Relaxed structures from a DFT study of Si on Y's site in Y2O3 (Ia-3)

They can include metastable forms and reference structures, such as a clean host or a free molecule. Learned potentials proposed many of the starting structures, and made any amorphous part.

A periodic cell (O48SiY31, charge +1), relaxed in r2SCAN:
80
Lattice="0 0 -10.6087 0 10.6087 0 10.6087 0 0" pbc="T T T"
Si 0.003 0.006 -10.604
Y 8.022 2.22 -10.575
Y 2.62 2.961 -10.561
O 9.363 9.381 -9.873
O 3.854 1.387 -9.576
O 6.835 3.907 -9.575
O 1.49 6.749 -9.584
O 9.865 1.25 -9.38
O 1.229 9.867 -9.363
O 6.359 6.83 -9.255
O 1.035 3.858 -9.224
O 4.165 9.121 -9.245
O 6.748 1.025 -9.12
O 3.917 4.253 -9.115
O 9.242 6.444 -9.123
Y 0.036 8.025 -8.389
Y 5.33 2.661 -8.305
Y 2.961 0.05 -7.99
Y 7.623 5.326 -7.97
Y 8.387 10.568 -8.028
Y 2.306 5.331 -7.949
Y 0.051 2.62 -7.649
Y 5.282 7.967 -7.627
O 1.387 1.034 -6.755
O 9.251 4.245 -6.836
O 3.916 6.364 -6.788
O 6.7 9.572 -6.838
O 4.253 1.496 -6.693
O 6.362 3.821 -6.694
O 1.037 6.837 -6.703
O 9.581 9.117 -6.75
O 9.12 1.366 -6.448
O 1.494 3.918 -6.358
O 6.784 6.689 -6.365
O 3.776 9.252 -6.365
Y 5.301 -0.001 -5.306
Y 10.607 0 -5.307
Y 2.661 2.307 -5.28
Y 7.966 2.982 -5.328
Y 5.302 5.303 -5.308
Y 10.606 5.304 -5.309
Y 2.641 7.626 -5.283
Y 7.946 8.3 -5.335
O 6.829 1.355 -4.252
O 9.111 6.689 -4.254
O 3.82 3.918 -4.248
O 1.484 9.243 -4.167
O 1.026 1.491 -3.862
O 9.571 3.772 -3.911
O 4.245 6.786 -3.921
O 6.355 9.111 -3.921
O 9.22 9.571 -3.856
O 3.906 1.038 -3.774
O 6.691 4.247 -3.827
O 1.355 6.36 -3.78
Y 5.327 2.644 -2.988
Y 10.561 7.984 -2.963
Y 8.3 5.274 -2.663
Y 2.22 0.037 -2.586
Y 2.983 5.284 -2.643
Y 7.646 10.562 -2.626
Y 5.274 7.947 -2.31
Y 10.567 2.583 -2.223
O 1.365 4.164 -1.491
O 6.689 6.356 -1.499
O 3.859 9.584 -1.493
O 6.44 1.486 -1.37
O 4.244 3.775 -1.36
O 9.568 6.755 -1.389
O 9.38 0.736 -1.246
O 0.739 9.362 -1.231
O 9.117 3.859 -1.027
O 3.772 6.701 -1.037
O 6.755 9.221 -1.04
O 1.247 1.229 -0.745
Y 5.304 -0.001 -0.003
Y 5.303 5.302 -0.005
Y 10.608 5.305 -0.004
Y 7.984 7.646 -0.049
Y 2.582 8.388 -0.043

A periodic cell (O48SiY31, charge -1), relaxed in r2SCAN:
80
Lattice="0 0 -10.6087 0 10.6087 0 10.6087 0 0" pbc="T T T"
Y 5.347 0.004 -10.587
Y 2.624 2.975 -10.596
Y 7.946 7.595 -10.601
Y 2.633 8.317 -10.543
O 3.808 1.379 -9.581
O 6.771 3.935 -9.571
O 1.48 6.63 -9.603
O 9.703 1.447 -9.468
O 1.04 3.803 -9.254
O 9.224 6.235 -9.167
O 6.312 6.753 -9.234
O 8.76 8.988 -9.226
O 4.381 9.158 -9.212
O 6.721 1.109 -9.099
O 3.892 4.24 -9.133
O 1.556 9.325 -8.844
Y 5.285 2.66 -8.295
Y 10.564 7.995 -8.325
Y 2.284 5.316 -7.98
Y 7.605 5.311 -7.973
Y 8.285 10.583 -7.955
Y 3.017 10.578 -7.94
Y 0.031 2.636 -7.652
Y 5.349 7.976 -7.608
O 1.401 1.071 -6.789
O 9.228 4.236 -6.835
O 3.926 6.351 -6.827
O 6.334 3.825 -6.691
O 1.013 6.772 -6.71
O 6.696 9.605 -6.745
O 4.287 1.514 -6.647
O 9.6 9.128 -6.603
O 9.145 1.41 -6.401
O 1.479 3.905 -6.373
O 6.814 6.695 -6.339
O 3.865 9.225 -6.321
Y 2.634 7.619 -5.352
Y 0.016 0.013 -5.316
Y 5.302 0.002 -5.268
Y 2.655 2.305 -5.289
Y 7.947 2.995 -5.34
Y 5.294 5.324 -5.312
Y 10.595 5.308 -5.35
Y 7.976 8.322 -5.288
O 3.803 3.944 -4.262
O 9.107 6.675 -4.291
O 1.511 9.263 -4.333
O 6.823 1.378 -4.249
O 9.543 3.817 -3.963
O 1.054 1.5 -3.879
O 1.377 6.316 -3.867
O 4.253 6.827 -3.937
O 6.367 9.129 -3.893
O 3.91 1.043 -3.775
O 6.671 4.262 -3.836
O 9.254 9.599 -3.781
Y 5.301 2.656 -3.003
Y 0.031 7.946 -2.997
Y 2.995 5.345 -2.652
Y 8.276 5.332 -2.68
Y 2.268 10.536 -2.6
Y 7.634 10.593 -2.632
Y 10.596 2.719 -2.355
Y 5.283 7.981 -2.287
O 1.372 8.812 -1.588
O 9.263 1.117 -1.451
O 1.388 4.237 -1.528
O 6.644 6.329 -1.523
O 3.988 9.652 -1.463
O 6.383 1.525 -1.383
O 4.234 3.788 -1.385
O 9.551 6.795 -1.411
O 9.09 3.949 -1.085
O 6.812 9.233 -1.053
O 3.825 6.691 -1.025
O 1.217 1.335 -0.892
Si 10.4 0.424 -0.206
Y 7.925 2.371 -0.009
Y 5.274 5.307 -0.008
Y 10.608 5.325 -0.029

A periodic cell (O48SiY31, atomic moments summing to 0.6 μB), relaxed in r2SCAN:
80
Lattice="0 0 -10.6087 0 10.6087 0 10.6087 0 0" pbc="T T T"
Y 2.652 2.997 -10.574
Y 2.605 8.339 -10.573
Y 5.331 10.597 -10.594
O 3.816 1.381 -9.586
O 6.78 3.933 -9.575
O 1.475 6.647 -9.605
O 9.767 1.406 -9.451
O 8.915 9.11 -9.4
O 1.038 3.808 -9.243
O 9.222 6.276 -9.162
O 6.329 6.776 -9.234
O 4.337 9.149 -9.223
O 6.734 1.096 -9.107
O 3.896 4.246 -9.126
O 1.489 9.423 -8.941
Y 5.291 2.657 -8.293
Y 10.584 8.001 -8.345
Y 2.284 5.328 -7.971
Y 7.609 5.318 -7.968
Y 3.003 10.584 -7.95
Y 8.296 10.554 -7.961
Y 0.052 2.651 -7.617
Y 5.32 7.966 -7.614
O 1.401 1.065 -6.77
O 9.236 4.242 -6.832
O 3.922 6.346 -6.817
O 6.694 9.582 -6.777
O 4.282 1.511 -6.656
O 6.341 3.823 -6.697
O 1.024 6.787 -6.703
O 9.582 9.117 -6.636
O 9.146 1.397 -6.423
O 1.485 3.91 -6.359
O 6.805 6.692 -6.346
O 3.843 9.227 -6.329
Y 5.303 -0.001 -5.286
Y 2.663 2.298 -5.281
Y 7.949 2.99 -5.349
Y 5.299 5.317 -5.312
Y 10.596 5.322 -5.342
Y 2.641 7.612 -5.336
Y 7.966 8.307 -5.295
Y 0.01 10.606 -5.32
O 6.829 1.369 -4.255
O 3.815 3.931 -4.26
O 9.104 6.674 -4.282
O 1.509 9.249 -4.3
O 9.551 3.805 -3.958
O 1.05 1.486 -3.858
O 4.253 6.811 -3.933
O 6.362 9.124 -3.903
O 3.92 1.037 -3.781
O 6.68 4.251 -3.84
O 1.375 6.323 -3.837
O 9.248 9.591 -3.792
Y 5.31 2.653 -3.005
Y 0.018 7.947 -2.987
Y 2.999 5.321 -2.657
Y 8.273 5.323 -2.678
Y 7.619 10.567 -2.65
Y 2.264 10.541 -2.621
Y 10.588 2.721 -2.361
Y 5.28 7.967 -2.292
O 1.385 4.197 -1.527
O 6.648 6.329 -1.518
O 1.201 8.972 -1.498
O 3.952 9.625 -1.472
O 9.317 0.979 -1.37
O 6.412 1.516 -1.387
O 4.249 3.787 -1.375
O 9.552 6.772 -1.404
O 9.094 3.901 -1.087
O 6.796 9.228 -1.06
O 3.803 6.69 -1.038
O 1.212 1.314 -0.804
Si 10.446 0.548 -0.15
Y 7.9 2.355 0
Y 5.276 5.323 -0.005
Y 10.602 5.316 -0.017
Y 7.954 7.604 0.001

A periodic cell (O48SiY31, charge +1), relaxed in r2SCAN:
80
Lattice="0 0 -10.6087 0 10.6087 0 10.6087 0 0" pbc="T T T"
Y 7.927 2.307 -10.605
Y 2.607 2.982 -10.582
Y 5.309 5.284 -10.593
Y 7.958 7.614 -10.6
Y 5.294 10.528 -10.572
O 6.786 3.91 -9.56
O 1.5 6.712 -9.553
O 9.189 9.24 -9.558
O 4.468 8.841 -9.5
O 9.56 1.498 -9.226
O 1.032 3.832 -9.239
O 6.389 6.755 -9.214
O 6.639 1.03 -9.11
O 3.909 4.17 -9.096
O 9.262 6.369 -9.105
O 3.486 1.011 -9.022
O 1.595 9.692 -8.927
Y 0.018 7.949 -8.285
Y 5.286 2.614 -8.214
Si 2.639 0.001 -7.958
Y 8.305 0 -7.958
Y 2.315 5.304 -7.959
Y 7.622 5.305 -7.959
Y 5.288 7.995 -7.706
Y 0.019 2.66 -7.632
O 1.593 0.917 -6.988
O 3.488 9.597 -6.897
O 9.261 4.24 -6.813
O 3.907 6.441 -6.822
O 6.638 9.58 -6.808
O 6.389 3.851 -6.705
O 1.032 6.778 -6.679
O 9.561 9.113 -6.691
O 9.189 1.371 -6.358
O 4.464 1.765 -6.423
O 1.5 3.897 -6.365
O 6.786 6.699 -6.359
Y 5.29 0.081 -5.347
Y 2.71 2.334 -5.295
Y 7.959 2.996 -5.316
Y 5.308 5.324 -5.327
Y 10.597 5.291 -5.305
Y 2.606 7.628 -5.334
Y 7.928 8.302 -5.313
Y 0.013 10.576 -5.306
O 6.8 1.366 -4.283
O 9.116 6.689 -4.261
O 1.52 9.229 -4.273
O 3.805 3.953 -4.238
O 1.034 1.486 -3.972
O 4.24 6.845 -3.97
O 9.562 3.809 -3.926
O 6.33 9.132 -3.936
O 3.92 1.027 -3.783
O 6.676 4.266 -3.83
O 1.396 6.369 -3.848
O 9.253 9.581 -3.828
Y 5.303 2.65 -2.996
Y 10.602 7.958 -2.986
Y 2.307 -0.001 -2.654
Y 7.604 0.001 -2.655
Y 2.996 5.305 -2.654
Y 8.288 5.304 -2.654
Y 10.6 2.65 -2.321
Y 5.299 7.959 -2.315
O 9.253 1.027 -1.479
O 1.397 4.238 -1.463
O 6.676 6.345 -1.481
O 3.921 9.584 -1.523
O 6.33 1.477 -1.374
O 9.56 6.8 -1.381
O 4.241 3.763 -1.341
O 1.033 9.123 -1.334
O 3.805 6.656 -1.071
O 1.521 1.38 -1.035
O 9.117 3.921 -1.046
O 6.801 9.244 -1.029
Y 0.013 0.034 -0.001
Y 10.6 5.318 -0.005
Y 2.71 8.274 -0.016

A periodic cell (O48SiY31, charge -1), relaxed in r2SCAN:
80
Lattice="0 0 -10.6087 0 10.6087 0 10.6087 0 0" pbc="T T T"
Y 5.296 5.322 -10.589
Y 7.938 7.612 -10.599
Y 2.716 8.297 -10.594
Y 5.301 10.577 -10.565
O 4.061 1.587 -9.919
O 6.787 3.92 -9.582
O 1.481 6.725 -9.552
O 9.149 9.223 -9.561
O 4.405 8.905 -9.395
O 9.575 1.503 -9.24
O 1.021 3.825 -9.237
O 6.382 6.77 -9.213
O 6.729 1.019 -9.104
O 3.9 4.303 -9.115
O 9.243 6.338 -9.109
O 1.372 9.683 -8.929
Y 5.259 2.595 -8.334
Y 10.58 7.918 -8.27
Si 2.425 0.047 -7.987
Y 2.295 5.302 -7.957
Y 7.585 5.305 -7.96
Y 8.321 10.603 -7.952
Y 10.581 2.684 -7.632
Y 5.252 8.013 -7.6
O 1.372 0.876 -6.923
O 9.244 4.267 -6.811
O 3.898 6.32 -6.795
O 6.71 9.578 -6.808
O 6.384 3.845 -6.709
O 1.021 6.775 -6.669
O 9.566 9.094 -6.662
O 4.406 1.721 -6.519
O 1.48 3.872 -6.361
O 9.15 1.381 -6.346
O 6.781 6.689 -6.337
O 3.929 9.112 -6.141
Y 5.275 0.028 -5.366
Y 2.713 2.306 -5.311
Y 7.932 2.997 -5.322
Y 5.294 5.284 -5.333
Y 10.607 5.289 -5.29
Y 2.669 7.601 -5.286
Y 7.922 8.294 -5.3
Y 10.58 10.575 -5.259
O 6.82 1.388 -4.26
O 3.787 3.922 -4.261
O 9.114 6.676 -4.255
O 1.469 9.218 -4.234
O 1.031 1.485 -3.962
O 9.55 3.805 -3.93
O 4.272 6.765 -3.913
O 6.36 9.123 -3.924
O 3.918 1.047 -3.778
O 6.677 4.261 -3.82
O 1.358 6.336 -3.793
O 9.235 9.556 -3.801
Y 5.31 2.642 -2.986
Y 10.607 7.946 -2.975
Y 7.596 0 -2.661
Y 3.007 5.31 -2.657
Y 8.285 5.3 -2.652
Y 2.313 -0.001 -2.646
Y -0.001 2.656 -2.321
Y 5.31 7.967 -2.32
O 9.244 1.035 -1.498
O 1.361 4.276 -1.522
O 6.678 6.345 -1.491
O 3.92 9.555 -1.527
O 6.39 1.487 -1.403
O 4.276 3.869 -1.414
O 9.553 6.793 -1.371
O 1.035 9.118 -1.326
O 1.473 1.387 -1.053
O 6.834 9.215 -1.071
O 9.117 3.924 -1.047
O 3.79 6.691 -1.048
Y 10.583 0.029 -0.032
Y 7.93 2.307 -0.003
Y 2.678 3.023 -0.031
Y 0 5.311 -0.01

A periodic cell (O48SiY31, charge -3), relaxed in r2SCAN:
80
Lattice="0 0 -10.6087 0 10.6087 0 10.6087 0 0" pbc="T T T"
Y 5.251 5.308 -10.576
Y 7.925 7.626 -10.581
Y 2.699 8.327 -10.565
Y 5.303 10.56 -10.571
Y 0.094 0.152 -10.504
Y 2.563 2.932 -10.537
O 4.239 1.713 -10.146
O 6.759 3.915 -9.576
O 1.47 6.74 -9.569
O 9.129 9.245 -9.546
O 4.465 8.833 -9.436
O 9.431 1.543 -9.232
O 0.94 3.957 -9.224
O 6.388 6.748 -9.198
O 6.691 0.995 -9.092
O 3.859 4.289 -9.087
O 9.233 6.367 -9.112
O 1.376 9.601 -8.977
Y 5.221 2.565 -8.353
Si 2.234 0.458 -8.312
Y 10.592 7.966 -8.283
Y 8.295 -0.001 -7.956
Y 2.263 5.32 -7.962
Y 7.595 5.288 -7.961
Y 0.07 2.574 -7.705
Y 5.239 8.013 -7.581
O 1.361 0.888 -6.8
O 9.254 4.262 -6.817
O 3.889 6.308 -6.794
O 6.712 9.571 -6.802
O 6.389 3.843 -6.723
O 1.009 6.786 -6.668
O 9.552 9.09 -6.661
O 4.475 1.771 -6.453
O 1.499 3.882 -6.366
O 9.128 1.368 -6.349
O 6.776 6.678 -6.329
O 4.024 9.039 -6.028
Y 5.284 0.026 -5.355
Y 2.701 2.278 -5.332
Y 7.941 2.993 -5.346
Y 5.278 5.256 -5.339
Y 10.598 5.274 -5.315
Y 2.67 7.592 -5.279
Y 7.922 8.29 -5.295
Y 10.593 10.577 -5.286
O 3.769 3.911 -4.256
O 9.109 6.673 -4.262
O 6.842 1.381 -4.25
O 1.467 9.203 -4.241
O 1.012 1.486 -3.97
O 9.536 3.812 -3.939
O 4.27 6.733 -3.899
O 6.381 9.112 -3.903
O 3.918 1.037 -3.777
O 6.665 4.255 -3.823
O 1.348 6.327 -3.783
O 9.243 9.545 -3.801
Y 5.291 2.635 -2.965
Y 0.001 7.962 -2.964
Y 8.266 5.31 -2.66
Y 2.304 10.598 -2.661
Y 7.631 -0.001 -2.646
Y 2.996 5.282 -2.631
Y 10.594 2.658 -2.336
Y 5.297 7.958 -2.315
O 9.258 1.071 -1.486
O 1.341 4.269 -1.491
O 6.658 6.338 -1.48
O 3.918 9.551 -1.537
O 6.413 1.463 -1.434
O 4.277 3.889 -1.42
O 9.517 6.824 -1.385
O 1.041 9.141 -1.334
O 1.487 1.408 -1.173
O 9.085 3.949 -1.058
O 6.835 9.209 -1.078
O 3.765 6.691 -1.044
Y 7.898 2.313 -0.019
Y 10.586 5.346 -0.021

A periodic cell (O48SiY31, charge -2, atomic moments summing to 0.5 μB), relaxed in r2SCAN:
80
Lattice="0 0 -10.6087 0 10.6087 0 10.6087 0 0" pbc="T T T"
Y 0.038 0.096 -10.575
Y 2.607 2.937 -10.55
Y 5.266 5.3 -10.581
Y 7.935 7.613 -10.587
Y 2.71 8.318 -10.568
Y 5.329 10.562 -10.576
O 4.205 1.647 -10.039
O 6.78 3.92 -9.579
O 1.477 6.739 -9.555
O 9.15 9.236 -9.555
O 4.415 8.921 -9.384
O 9.489 1.528 -9.234
O 0.963 3.918 -9.223
O 6.374 6.759 -9.207
O 6.724 1.001 -9.097
O 3.877 4.284 -9.09
O 9.233 6.354 -9.105
O 1.381 9.621 -8.931
Si 2.096 0.478 -8.325
Y 5.262 2.582 -8.345
Y 10.588 7.936 -8.267
Y 2.276 5.31 -7.955
Y 7.589 5.295 -7.958
Y 8.312 10.603 -7.949
Y 0.012 2.64 -7.669
Y 5.242 8.009 -7.587
O 1.347 0.859 -6.815
O 9.249 4.258 -6.813
O 3.893 6.308 -6.791
O 6.714 9.567 -6.806
O 6.384 3.835 -6.707
O 1.013 6.774 -6.661
O 9.558 9.086 -6.655
O 4.404 1.698 -6.539
O 1.49 3.867 -6.362
O 9.14 1.371 -6.343
O 6.778 6.675 -6.33
O 3.985 9.066 -6.088
Y 5.276 0.019 -5.368
Y 2.706 2.276 -5.325
Y 7.938 2.987 -5.328
Y 5.281 5.266 -5.33
Y 10.607 5.276 -5.297
Y 2.67 7.597 -5.282
Y 7.921 8.282 -5.294
Y 10.58 10.566 -5.257
O 6.826 1.379 -4.259
O 3.779 3.904 -4.257
O 9.114 6.667 -4.255
O 1.468 9.202 -4.227
O 1.025 1.479 -3.966
O 9.543 3.804 -3.934
O 4.266 6.738 -3.9
O 6.369 9.112 -3.914
O 3.922 1.035 -3.785
O 6.667 4.251 -3.816
O 1.354 6.322 -3.78
O 9.236 9.536 -3.792
Y 5.296 2.63 -2.968
Y 0.002 7.946 -2.961
Y 8.273 5.298 -2.653
Y 2.317 10.595 -2.655
Y 7.615 10.603 -2.658
Y 3 5.282 -2.63
Y 10.607 2.656 -2.331
Y 5.305 7.95 -2.32
O 9.261 1.046 -1.489
O 1.354 4.261 -1.489
O 6.666 6.332 -1.479
O 3.927 9.544 -1.529
O 6.416 1.471 -1.424
O 4.26 3.857 -1.402
O 9.53 6.805 -1.376
O 1.038 9.132 -1.318
O 1.485 1.392 -1.136
O 9.106 3.935 -1.053
O 6.842 9.201 -1.079
O 3.78 6.69 -1.033
Y 7.919 2.311 -0.013
Y 10.602 5.333 -0.014

A periodic cell (O48SiY31, atomic moments summing to 0.6 μB), relaxed in r2SCAN:
80
Lattice="0 0 -10.6087 0 10.6087 0 10.6087 0 0" pbc="T T T"
Y 0 0.037 -10.601
Y 7.935 2.309 -10.604
Y 5.313 5.303 -10.598
O 6.794 3.92 -9.563
O 1.503 6.702 -9.553
O 4.439 8.885 -9.486
O 9.179 9.234 -9.544
O 9.55 1.487 -9.209
O 1.04 3.807 -9.242
O 6.4 6.776 -9.217
O 6.627 1.039 -9.121
O 3.918 4.167 -9.115
O 9.267 6.357 -9.114
O 3.458 0.984 -8.934
O 1.574 9.665 -8.884
Y 0.013 7.937 -8.282
Y 5.277 2.608 -8.222
Y 2.318 5.28 -7.979
Y 7.624 5.305 -7.964
Y 8.286 10.607 -7.959
Si 2.617 10.578 -7.915
Y 5.285 8.005 -7.73
Y 0.026 2.653 -7.637
O 1.573 0.885 -6.946
O 3.461 9.566 -6.853
O 9.263 4.239 -6.816
O 3.908 6.439 -6.84
O 6.631 9.575 -6.813
O 6.39 3.855 -6.711
O 1.033 6.769 -6.685
O 9.559 9.111 -6.688
O 9.181 1.366 -6.352
O 4.472 1.774 -6.419
O 1.501 3.887 -6.37
O 6.787 6.696 -6.359
Y 5.294 0.087 -5.346
Y 2.713 2.327 -5.291
Y 7.943 2.992 -5.311
Y 5.302 5.313 -5.327
Y 10.605 5.285 -5.303
Y 2.606 7.641 -5.344
Y 7.928 8.297 -5.313
Y 0.017 10.576 -5.287
O 6.796 1.363 -4.287
O 9.121 6.686 -4.262
O 1.529 9.24 -4.257
O 3.794 3.95 -4.243
O 1.034 1.496 -3.964
O 4.244 6.852 -3.986
O 6.335 9.13 -3.953
O 9.554 3.809 -3.931
O 1.392 6.38 -3.858
O 3.914 1.003 -3.823
O 6.668 4.266 -3.826
O 9.257 9.57 -3.825
Y 0.01 7.968 -2.98
Y 5.267 2.619 -2.941
Y 7.612 0.001 -2.651
Y 3.005 5.326 -2.66
Y 8.289 5.3 -2.653
Y 2.336 0.042 -2.599
Y 10.599 2.647 -2.314
Y 5.31 7.968 -2.317
O 3.908 9.515 -1.551
O 9.258 1.013 -1.474
O 1.412 4.235 -1.498
O 6.693 6.352 -1.48
O 6.433 1.499 -1.409
O 4.279 3.895 -1.389
O 9.574 6.798 -1.383
O 1.03 9.129 -1.312
O 3.812 6.674 -1.066
O 6.798 9.248 -1.054
O 1.432 1.392 -1.019
O 9.128 3.921 -1.046
Y 5.21 0.011 -0.007
Y 2.692 2.928 -0.045
Y 0.018 5.297 -0.008
Y 7.96 7.632 -0.003
Y 2.716 8.271 -0.012

A periodic cell (O48SiY31, charge -1), relaxed in r2SCAN:
80
Lattice="0 0 -10.6087 0 10.6087 0 10.6087 0 0" pbc="T T T"
Y 7.951 2.285 -10.602
Y 5.267 5.342 -10.601
Y 10.605 5.3 -10.605
Y 7.932 7.607 -10.606
Y 0.017 10.58 -10.572
Y 5.292 10.581 -10.577
Y 2.645 8.343 -10.536
O 4.148 1.673 -10.011
O 6.77 3.91 -9.584
O 1.499 6.63 -9.569
O 4.483 8.848 -9.461
O 9.029 9.227 -9.542
O 9.578 1.485 -9.199
O 1.029 3.8 -9.217
O 6.384 6.752 -9.198
O 1.218 9.405 -9.213
O 6.722 1.025 -9.086
O 3.907 4.319 -9.095
O 9.217 6.312 -9.134
Y 5.268 2.617 -8.391
Y 10.58 7.938 -8.307
Y 2.294 5.313 -7.958
Y 7.596 5.277 -7.973
Y 8.305 10.602 -7.937
Y 5.283 8.005 -7.678
Y 0.046 2.619 -7.609
Si 3.026 0.217 -7.476
O 9.252 4.221 -6.83
O 3.905 6.438 -6.809
O 6.643 9.585 -6.776
O 1.568 0.889 -6.681
O 4.155 1.475 -6.679
O 6.324 3.794 -6.693
O 1.024 6.785 -6.672
O 9.548 9.101 -6.655
O 6.797 6.682 -6.361
O 3.623 9.475 -6.386
O 9.188 1.376 -6.326
O 1.486 3.895 -6.334
Y 5.305 0.024 -5.267
Y 7.953 3.001 -5.324
Y 5.298 5.33 -5.333
Y 10.59 5.303 -5.31
Y 2.617 7.657 -5.327
Y 7.931 8.293 -5.303
Y 0.002 10.568 -5.269
Y 2.641 2.35 -5.204
O 6.794 1.39 -4.293
O 3.818 3.967 -4.269
O 9.097 6.672 -4.265
O 1.484 9.232 -4.239
O 4.246 6.846 -3.964
O 1.022 1.502 -3.907
O 9.552 3.809 -3.93
O 1.367 6.369 -3.853
O 6.317 9.13 -3.941
O 3.931 1.087 -3.781
O 6.682 4.28 -3.838
O 9.223 9.549 -3.808
Y 5.321 2.683 -2.959
Y 10.603 7.956 -2.982
Y 2.99 5.354 -2.663
Y 2.297 0.008 -2.61
Y 7.615 0.007 -2.645
Y 8.288 5.302 -2.645
Y 10.586 2.646 -2.287
Y 5.277 7.977 -2.292
O 9.23 1.034 -1.49
O 1.356 4.288 -1.539
O 6.663 6.344 -1.495
O 3.915 9.586 -1.526
O 6.411 1.499 -1.419
O 4.262 3.904 -1.429
O 9.554 6.792 -1.379
O 1.03 9.136 -1.417
O 3.779 6.7 -1.073
O 6.828 9.217 -1.102
O 1.467 1.397 -1.031
O 9.099 3.92 -1.037
Y 2.666 3.028 -0.038

A periodic cell (O48SiY31, charge -1), relaxed in r2SCAN:
80
Lattice="0 0 -10.6087 0 10.6087 0 10.6087 0 0" pbc="T T T"
Y 2.612 2.963 -10.591
Y 5.286 5.323 -10.573
Y 7.931 7.626 -10.587
Y 5.254 10.548 -10.556
O 6.778 3.927 -9.571
O 1.498 6.752 -9.58
O 9.169 9.256 -9.593
O 4.461 8.849 -9.461
O 3.449 1.182 -9.297
O 9.536 1.54 -9.282
O 1.017 3.861 -9.27
O 6.388 6.758 -9.207
O 1.464 9.822 -9.151
O 6.63 1.052 -9.125
O 3.895 4.198 -9.12
O 9.27 6.392 -9.103
Y 0.042 7.996 -8.318
Y 5.261 2.618 -8.244
Si 2.611 0.046 -8.084
Y 8.316 0.025 -7.992
Y 2.299 5.323 -7.972
Y 7.608 5.329 -7.96
Y 10.599 2.698 -7.675
Y 5.249 8.037 -7.569
O 1.479 1.063 -7.128
O 9.246 4.281 -6.808
O 3.912 6.29 -6.827
O 6.746 9.614 -6.833
O 6.396 3.843 -6.717
O 1.027 6.797 -6.706
O 9.588 9.135 -6.729
O 4.472 1.73 -6.468
O 9.169 1.392 -6.385
O 1.493 3.926 -6.379
O 6.798 6.701 -6.343
O 4.261 8.879 -5.788
Y 2.717 2.32 -5.364
Y 0.046 10.585 -5.371
Y 5.325 0.023 -5.327
Y 7.962 3.001 -5.321
Y 0.007 5.316 -5.321
Y 5.306 5.302 -5.324
Y 2.694 7.587 -5.284
Y 7.956 8.326 -5.328
O 3.798 3.915 -4.256
O 9.123 6.706 -4.277
O 1.492 9.221 -4.292
O 6.861 1.397 -4.22
O 1.04 1.498 -4.027
O 9.56 3.837 -3.945
O 4.282 6.697 -3.87
O 6.463 9.111 -3.869
O 9.287 9.618 -3.863
O 3.927 1.058 -3.79
O 6.687 4.266 -3.825
O 1.372 6.329 -3.784
Y 5.307 2.641 -3.003
Y 0.005 7.971 -3.016
Y 2.311 0.004 -2.71
Y 8.287 5.333 -2.669
Y 7.621 0.005 -2.647
Y 3.004 5.276 -2.641
Y 10.606 2.674 -2.36
Y 5.307 7.963 -2.335
O 9.232 1.093 -1.527
O 1.367 4.248 -1.478
O 6.671 6.353 -1.482
O 3.917 9.588 -1.542
O 6.314 1.478 -1.366
O 9.543 6.832 -1.391
O 1.029 9.138 -1.393
O 4.249 3.77 -1.346
O 1.489 1.399 -1.121
O 9.108 3.955 -1.064
O 3.791 6.67 -1.052
O 6.792 9.253 -1.007
Y 10.6 0.052 -0.07
Y 7.907 2.335 -0.025
Y 10.602 5.35 -0.031
Y 2.707 8.322 -0.023
